Relaxed structures: IrB

The outermost plane of Ir on both faces of a (100) film of IrB was replaced by Co, Rh or Pt. The film has 12 atoms in its cell. They relaxed, at the in-plane lattice that an earlier step gave it.

A (100) film of IrB, about 8 Å thick, relaxed in PBEsol:
12
Lattice="2.8447 0 0 0 5.2057 0 0 0 20.112" pbc="T T F"
B 1.422 5.081 6.542
Ir 0 3.575 6.551
Ir 1.422 1.527 7.82
B 0 5.172 7.845
Ir 0 3.626 9.344
B 1.422 0.017 9.358
Ir 1.422 1.579 10.768
B 0 5.189 10.754
B 1.422 0.033 12.267
Ir 0 3.679 12.292
B 0 0.125 13.57
Ir 1.422 1.631 13.561

A (100) film of IrB, about 8 Å thick, with Co for the outermost Ir, spin-polarized, relaxed in PBEsol:
12
Lattice="2.8447 0 0 0 5.2057 0 0 0 20.0286" pbc="T T F"
Co 0 3.546 6.723
B 1.422 4.901 6.669
B 0 5.202 7.711
Ir 1.422 1.546 7.856
Ir 0 3.607 9.284
B 1.422 5.193 9.35
B 0 0.013 10.679
Ir 1.422 1.598 10.744
Ir 0 3.66 12.172
B 1.422 0.003 12.317
Co 1.422 1.66 13.305
B 0 0.305 13.359

A (100) film of IrB, about 8 Å thick, with Rh for the outermost Ir, relaxed in PBEsol:
12
Lattice="2.8447 0 0 0 5.2057 0 0 0 20.0286" pbc="T T F"
Rh 0 3.618 6.489
B 1.422 5.108 6.522
Ir 1.422 1.535 7.807
B 0 5.184 7.799
B 1.422 0.02 9.326
Ir 0 3.627 9.272
B 0 5.186 10.703
Ir 1.422 1.579 10.757
B 1.422 0.022 12.23
Ir 0 3.67 12.221
B 0 0.098 13.507
Rh 1.422 1.588 13.539

A (100) film of IrB, about 8 Å thick, with Pt for the outermost Ir, relaxed in PBEsol:
12
Lattice="2.8447 0 0 0 5.2057 0 0 0 20.0286" pbc="T T F"
Pt 0 3.616 6.43
B 1.422 5.145 6.408
Ir 1.422 1.481 7.719
B 0 5.15 7.858
B 1.422 0.013 9.295
Ir 0 3.621 9.33
Ir 1.422 1.585 10.699
B 0 5.193 10.734
B 1.422 0.056 12.17
Ir 0 3.724 12.309
B 0 0.061 13.621
Pt 1.422 1.59 13.598
